Trigonal TbFe3Ge9 from first principles

The starting structure is that of GdNi3Al9 (R32), with Gd replaced by Tb, Ni replaced by Fe, and Al replaced by Ge.

VASP relaxed the atoms and the lattice in PBE, with PBE PAW potentials (Fe_pv, Ge_d, Tb_3), a 520 eV cutoff, Gaussian smearing of 0.1 eV and 5×5×5 k-points along the computed cell's own vectors. The spins are collinear and spin–orbit coupling is left out, so no moment has an orbital part. An atom's moment is the part within a sphere round it, so the atoms' moments needn't add up to the cell's.

Computing times, on virtual CPUs of a shared Intel Xeon server
Method | k-points | Work | Runs | Total CPU time
PBE (VASP) | 5×5×5 | 1 cell of 26 atoms, relaxed | 4 | 12 h
A total includes any relaxation, mostly from another method's geometry, and further runs for band edges, spin states, other properties or references, whose cells and meshes can differ.

The 4f electrons of Tb are frozen in the core, as in Tb³⁺, so no computed moment includes theirs. By Hund's rules the free ion has 9 μB, from spin and orbit together, and a crystal's field can lower that. The PBE formation energy is against the pure elements, each relaxed by the same method, and has no fitted corrections. In a test on known compounds, such values lay typically 0.05 eV per atom from measured enthalpies, and over 0.18 in one case of ten. It doesn't show whether the crystal is stable against other compounds.

The crystal is trigonal (R32). Its 26-atom cell in extended XYZ format, in Å:
26
Lattice="7.4206 0 0 -3.7103 -6.4264 0 0 4.2843 -9.1025" pbc="T T T"
Fe -2.445 -4.286 -2.29
Fe 1.221 -2.166 -2.29
Fe 1.224 -2.168 -6.813
Fe 1.266 2.144 -6.813
Fe 4.931 0.024 -6.813
Fe 4.934 0.026 -2.29
Ge 3.71 -2.142 -7.696
Ge 0.795 -2.908 -4.551
Ge 4.922 0 0
Ge 2.456 -0.035 -6.35
Ge -1.258 -2.11 -6.35
Ge 3.71 2.142 -7.62
Ge -2.461 -4.263 0
Ge 0 -4.284 -1.482
Ge 2.452 -0.033 -2.753
Ge -1.254 -2.107 -2.753
Ge 4.505 0.766 -4.551
Ge 6.223 2.145 -6.35
Ge 0 0 -1.406
Ge 2.121 2.142 -4.551
Ge 1.249 -2.164 0
Ge 0 0 -7.713
Ge 3.71 -2.142 -1.389
Ge 2.513 -4.287 -2.753
Tb 3.71 -2.142 -4.541
Tb 0 0 -4.561

Spin moments in μB, without the 4f electrons of Tb, in the same order of atoms:
PBE: 0.00 0.00 0.00 0.00 0.00 0.00 0.00 0.00 0.00 0.00 0.00 0.00 0.00 0.00 0.00 0.00 0.00 0.00 0.00 0.00 0.00 0.00 0.00 0.00 0.00 0.00

Net spin moment of the 26-atom cell, without the 4f electrons of Tb: PBE gives 0.00 μB
Formation energy: PBE gives −0.117 eV/atom
Volume: PBE gives 16.70 Å³ per atom

In PBE the state given has no atom with a moment of 0.1 μB or more, and no gap or one of under 0.1 eV. Its spins started with sizes of 3 μB on Fe. The crystal was first relaxed from a start with parallel spins, and two other patterns of signs were then tried at that geometry. Both ended with much the same moments as the first. An order that wasn't tried may lie lower. The relaxation kept the symmetry of the atoms and their starting spins. Any distortions of under 0.02 Å were then averaged out.